Relaxed structures: GaAl3As4

Films of GaAl3As4 with (11-20) faces were cut to different thicknesses. Each has the bulk's composition, and bare surfaces. The in-plane lattice was held at the bulk's, and all atoms relaxed.

The (11-20) surface of GaAl3As4 (P-3m1), 3.7 Å film, relaxed in PBEsol:
16
Lattice="12.0751 0 0 0 6.4773 0 0 0 14.8665" pbc="T T F"
As 4.549 1.619 6.118
As 10.529 1.619 6.107
As 1.546 4.858 6.107
As 7.526 4.858 6.118
Ga 0 0 7.433
Al 3.033 0 7.433
Al 6.038 0 7.433
Al 9.042 0 7.433
Ga 0 3.239 7.433
Al 3.033 3.239 7.433
Al 6.038 3.239 7.433
Al 9.042 3.239 7.433
As 7.526 1.619 8.749
As 4.549 4.858 8.749
As 1.546 1.619 8.759
As 10.529 4.858 8.759

The (11-20) surface of GaAl3As4 (P-3m1), 5.6 Å film, relaxed in PBEsol:
24
Lattice="12.0751 0 0 0 6.4773 0 0 0 16.7329" pbc="T T F"
As 4.878 1.144 6.128
As 10.451 1.723 6.108
As 1.624 4.754 6.108
As 7.197 5.333 6.128
Al 6.038 3.239 6.553
Al 3.132 2.856 6.685
Al 8.943 3.621 6.685
Ga 0 3.239 7.101
Ga 0 0 8.366
Al 6.038 0 8.366
Al 9.597 1.049 8.366
As 2.033 1.418 8.366
As 7.479 2.214 8.366
As 4.596 4.263 8.366
As 10.042 5.059 8.366
Al 2.478 5.428 8.366
Ga 0 3.239 9.632
Al 3.132 2.856 10.048
Al 8.943 3.621 10.048
Al 6.038 3.239 10.18
As 4.878 1.144 10.605
As 10.451 1.723 10.625
As 1.624 4.754 10.625
As 7.197 5.333 10.605

The (11-20) surface of GaAl3As4 (P-3m1), 7.5 Å film, relaxed in PBEsol:
32
Lattice="12.0751 0 0 0 6.4773 0 0 0 18.5994" pbc="T T F"
As 4.559 1.619 5.868
As 10.494 1.619 5.851
As 1.581 4.858 5.851
As 7.516 4.858 5.868
Ga 0 0 7.169
Al 3.033 0.008 7.224
Al 6.038 0 7.222
Ga 0 3.239 7.169
Al 3.033 3.231 7.224
Al 6.038 3.239 7.222
Al 9.043 3.246 7.224
Al 9.043 6.47 7.224
As 1.53 1.619 8.538
As 10.545 4.858 8.538
As 7.537 1.619 8.552
As 4.539 4.858 8.552
As 4.539 1.619 10.048
As 7.537 4.858 10.048
As 10.545 1.619 10.062
As 1.53 4.858 10.062
Ga 0 0 11.43
Al 6.038 0 11.377
Al 9.043 0.007 11.375
Ga 0 3.239 11.43
Al 3.033 3.246 11.375
Al 6.038 3.239 11.377
Al 9.043 3.231 11.375
Al 3.033 6.47 11.375
As 1.581 1.619 12.749
As 7.516 1.619 12.731
As 4.559 4.858 12.731
As 10.494 4.858 12.749

The (11-20) surface of GaAl3As4 (P-3m1), 9.3 Å film, relaxed in PBEsol:
40
Lattice="12.0751 0 0 0 6.4773 0 0 0 20.4659" pbc="T T F"
As 4.599 1.468 5.328
As 7.476 5.009 5.328
As 10.386 1.755 5.928
As 1.689 4.722 5.928
Al 6.038 3.239 6.212
Ga 0 0 6.788
Al 6.038 0 6.772
Al 3.274 2.839 6.842
Al 8.801 3.639 6.842
Ga 0 3.239 6.989
Al 9.454 0.797 8.038
Al 2.621 5.68 8.038
As 7.235 1.895 8.119
As 4.84 4.582 8.119
As 1.656 1.559 8.25
As 10.419 4.918 8.25
As 4.82 1.122 10.233
As 10.203 1.722 10.233
Al 2.894 2.532 10.233
Ga 0 3.239 10.233
Al 6.038 3.239 10.233
Al 9.181 3.946 10.233
As 1.872 4.755 10.233
As 7.255 5.355 10.233
As 1.656 1.559 12.216
As 10.419 4.918 12.216
As 7.235 1.895 12.347
As 4.84 4.582 12.347
Al 9.454 0.797 12.427
Al 2.621 5.68 12.427
Ga 0 3.239 13.477
Al 3.274 2.839 13.624
Al 8.801 3.639 13.624
Ga 0 0 13.678
Al 6.038 0 13.694
Al 6.038 3.239 14.254
As 10.386 1.755 14.538
As 1.689 4.722 14.538
As 4.599 1.468 15.138
As 7.476 5.009 15.138
